Hf4AsPTe4 (C2/m)

Hf4AsPTe4 was modelled from Hf2PSe2 (R-3m) by replacing Se by Te, then replacing 50% of the P by As in an ordered pattern.

Our DFT code relaxed the cell in r2SCAN+D3(BJ), with our DFT code's soft PAW datasets, plane waves to 500 eV, Gaussian smearing of 0.1 eV. That geometry also served for RPA@r2SCAN (VASP). A copy was also relaxed with the hybrid HSE06+D3(BJ) (our DFT code) and rVV10 (our DFT code).

Computing times, on virtual CPUs of a shared AMD EPYC server
Method | k-points | One run
r2SCAN+D3(BJ) (our DFT code) | 8×5×8 | 1.9 min on 2 CPUs
rVV10 (our DFT code) | 8×5×8 | 73 s on 2 CPUs
r2SCAN (our DFT code) | 8×5×8 | 1.7 min on 2 CPUs
HISS (our DFT code) | 8×5×8 | 90 s on 16 CPUs
HSE06+D3(BJ) (our DFT code) | 8×5×8 | 95 s on 16 CPUs
RPA@r2SCAN (VASP) | n/a | not given
One run is the wall time to compute the 10-atom cell from scratch, at fixed geometry with those k-points, plus any analysis of its bands, orbitals and charges, which differs between methods. The RPA's time for a cell covers about twenty starts of its program, on the primitive cell and several k-meshes, which count as one run.

The formation energy's elemental references include orthorhombic P. The RPA's numerical error is about 5 meV per atom in a crystal with a clear gap and 15 in one without, or at times three times that, so it doesn't resolve smaller differences. HSE06+D3(BJ) (our DFT code): In tests on layered crystals, this functional made a layer's own lattice about 1% too small, and put the layers about 3% too close. HSE06+D3(BJ) tends to make a metal's bands too wide and its moments too large, so a GGA is often nearer to measurement. The density of states is a broadened average over interpolated bands, and can be 20% or more from the value at the Fermi level itself.

Property | r2SCAN+D3(BJ) | HSE06+D3(BJ) | rVV10 | RPA@r2SCAN
Formation energy (eV/atom) | −1.129 | −1.162 | −0.882 | −1.035
Volume per atom (Å³) | 25.16 | 23.46 | 26.00 | n/a
Bulk modulus (GPa) | n/a | n/a | 44 | n/a
Density of states within 0.4 eV of E_F (states/eV per atom) | 0.31 | 0.27 | 0.35 | n/a
Shear modulus (GPa) | n/a | n/a | 27 | n/a

It has no band gap in r2SCAN+D3(BJ), and the states at the Fermi level are mainly Hf d and Te p. It has none in HISS or HSE06+D3(BJ) either.

At 0 K, r2SCAN+D3(BJ) finds no imaginary vibration at the zone centre. In RPA@r2SCAN (VASP), at the r2SCAN+D3(BJ) geometry, this crystal's energy of mixing from Hf2PTe2 and Hf2AsTe2 in the R-3m structure is −1.4 meV/atom. Between two structures, the frozen 4f shell of Hf can add up to 5 meV per atom for each 1% by which their volumes differ.

The crystal is monoclinic, C2/m (No. 12), with a = 19.894 Å, b = 3.832 Å, c = 6.642 Å, β = 96.3°. Its sites are As 2a (0, 0, 0); P 2d (0, 1/2, 1/2); Te 4i (0.3352, 0, 0.112), 4i (0.1676, 0, 0.389); Hf 4i (0.0729, 0, 0.683), 4i (0.5748, 0, 0.200).